Relaxed structures: SnCd4Se4Te

Biaxial strain was applied to SnCd4Se4Te in the (0001) plane. Positive strain is tensile. The atoms and the rest of the lattice relaxed, so that the only stress is the imposed one.

SnCd4Se4Te (R3m), relaxed in r2SCAN (VASP):
{"group": "R3m", "cell": {"a": 4.119, "c": 50.504}, "sites": [["Cd", "3a", 0, 0, 0.0061], ["Cd", "3a", 0, 0, 0.1961], ["Cd", "3a", 0, 0, 0.4029], ["Cd", "3a", 0, 0, 0.7994], ["Se", "3a", 0, 0, 0.1007], ["Se", "3a", 0, 0, 0.4982], ["Se", "3a", 0, 0, 0.7031], ["Se", "3a", 0, 0, 0.8949], ["Sn", "3a", 0, 0, 0.5966], ["Te", "3a", 0, 0, 0.302]]}

SnCd4Se4Te (R3m), relaxed in PBEsol (VASP):
{"group": "R3m", "cell": {"a": 4.074, "c": 49.957}, "sites": [["Cd", "3a", 0, 0, 0.0062], ["Cd", "3a", 0, 0, 0.1959], ["Cd", "3a", 0, 0, 0.4029], ["Cd", "3a", 0, 0, 0.7993], ["Se", "3a", 0, 0, 0.1007], ["Se", "3a", 0, 0, 0.4984], ["Se", "3a", 0, 0, 0.7029], ["Se", "3a", 0, 0, 0.895], ["Sn", "3a", 0, 0, 0.5966], ["Te", "3a", 0, 0, 0.302]]}

SnCd4Se4Te (R3m), +0.8% biaxial strain in the (0001) plane, relaxed in r2SCAN (VASP):
{"group": "R3m", "cell": {"a": 4.152, "c": 50.133}, "sites": [["Cd", "3a", 0, 0, 0.2005], ["Cd", "3a", 0, 0, 0.5971], ["Cd", "3a", 0, 0, 0.8039], ["Cd", "3a", 0, 0, 0.9939], ["Se", "3a", 0, 0, 0.1052], ["Se", "3a", 0, 0, 0.297], ["Se", "3a", 0, 0, 0.5018], ["Se", "3a", 0, 0, 0.8993], ["Sn", "3a", 0, 0, 0.4034], ["Te", "3a", 0, 0, 0.698]]}

SnCd4Se4Te (R3m), +0.8% biaxial strain in the (0001) plane, relaxed in PBEsol (VASP):
{"group": "R3m", "cell": {"a": 4.108, "c": 49.539}, "sites": [["Cd", "3a", 0, 0, 0.2007], ["Cd", "3a", 0, 0, 0.597], ["Cd", "3a", 0, 0, 0.8041], ["Cd", "3a", 0, 0, 0.9937], ["Se", "3a", 0, 0, 0.1051], ["Se", "3a", 0, 0, 0.2971], ["Se", "3a", 0, 0, 0.5016], ["Se", "3a", 0, 0, 0.8993], ["Sn", "3a", 0, 0, 0.4034], ["Te", "3a", 0, 0, 0.698]]}

SnCd4Se4Te (R3m), +1.6% biaxial strain in the (0001) plane, relaxed in r2SCAN (VASP):
{"group": "R3m", "cell": {"a": 4.184, "c": 49.761}, "sites": [["Cd", "3a", 0, 0, 0.0061], ["Cd", "3a", 0, 0, 0.1962], ["Cd", "3a", 0, 0, 0.403], ["Cd", "3a", 0, 0, 0.7995], ["Se", "3a", 0, 0, 0.1006], ["Se", "3a", 0, 0, 0.4982], ["Se", "3a", 0, 0, 0.703], ["Se", "3a", 0, 0, 0.8948], ["Sn", "3a", 0, 0, 0.5966], ["Te", "3a", 0, 0, 0.302]]}

SnCd4Se4Te (R3m), +1.6% biaxial strain in the (0001) plane, relaxed in PBEsol (VASP):
{"group": "R3m", "cell": {"a": 4.14, "c": 49.142}, "sites": [["Cd", "3a", 0, 0, 0.0062], ["Cd", "3a", 0, 0, 0.1959], ["Cd", "3a", 0, 0, 0.403], ["Cd", "3a", 0, 0, 0.7993], ["Se", "3a", 0, 0, 0.1007], ["Se", "3a", 0, 0, 0.4985], ["Se", "3a", 0, 0, 0.7029], ["Se", "3a", 0, 0, 0.8949], ["Sn", "3a", 0, 0, 0.5965], ["Te", "3a", 0, 0, 0.302]]}

SnCd4Se4Te (R3m), +2.4% biaxial strain in the (0001) plane, relaxed in r2SCAN (VASP):
{"group": "R3m", "cell": {"a": 4.217, "c": 49.39}, "sites": [["Cd", "3a", 0, 0, 0.0061], ["Cd", "3a", 0, 0, 0.1962], ["Cd", "3a", 0, 0, 0.403], ["Cd", "3a", 0, 0, 0.7995], ["Se", "3a", 0, 0, 0.1006], ["Se", "3a", 0, 0, 0.4982], ["Se", "3a", 0, 0, 0.703], ["Se", "3a", 0, 0, 0.8948], ["Sn", "3a", 0, 0, 0.5965], ["Te", "3a", 0, 0, 0.302]]}

SnCd4Se4Te (R3m), +2.4% biaxial strain in the (0001) plane, relaxed in PBEsol (VASP):
{"group": "R3m", "cell": {"a": 4.173, "c": 48.743}, "sites": [["Cd", "3a", 0, 0, 0.0063], ["Cd", "3a", 0, 0, 0.1959], ["Cd", "3a", 0, 0, 0.403], ["Cd", "3a", 0, 0, 0.7994], ["Se", "3a", 0, 0, 0.1007], ["Se", "3a", 0, 0, 0.4985], ["Se", "3a", 0, 0, 0.7029], ["Se", "3a", 0, 0, 0.8949], ["Sn", "3a", 0, 0, 0.5965], ["Te", "3a", 0, 0, 0.302]]}

SnCd4Se4Te (R3m), +2.4% biaxial strain in the (0001) plane, other dimensions held, relaxed in r2SCAN (VASP):
{"group": "R3m", "cell": {"a": 4.217, "c": 50.519}, "sites": [["Cd", "3a", 0, 0, 0.0062], ["Cd", "3a", 0, 0, 0.1963], ["Cd", "3a", 0, 0, 0.4032], ["Cd", "3a", 0, 0, 0.7997], ["Se", "3a", 0, 0, 0.1005], ["Se", "3a", 0, 0, 0.4981], ["Se", "3a", 0, 0, 0.7028], ["Se", "3a", 0, 0, 0.8946], ["Sn", "3a", 0, 0, 0.5967], ["Te", "3a", 0, 0, 0.3019]]}

SnCd4Se4Te (R3m), +2.4% biaxial strain in the (0001) plane, other dimensions held, relaxed in PBEsol (VASP):
{"group": "R3m", "cell": {"a": 4.173, "c": 49.932}, "sites": [["Cd", "3a", 0, 0, 0.0063], ["Cd", "3a", 0, 0, 0.196], ["Cd", "3a", 0, 0, 0.4031], ["Cd", "3a", 0, 0, 0.7994], ["Se", "3a", 0, 0, 0.1006], ["Se", "3a", 0, 0, 0.4984], ["Se", "3a", 0, 0, 0.7028], ["Se", "3a", 0, 0, 0.8949], ["Sn", "3a", 0, 0, 0.5966], ["Te", "3a", 0, 0, 0.3019]]}
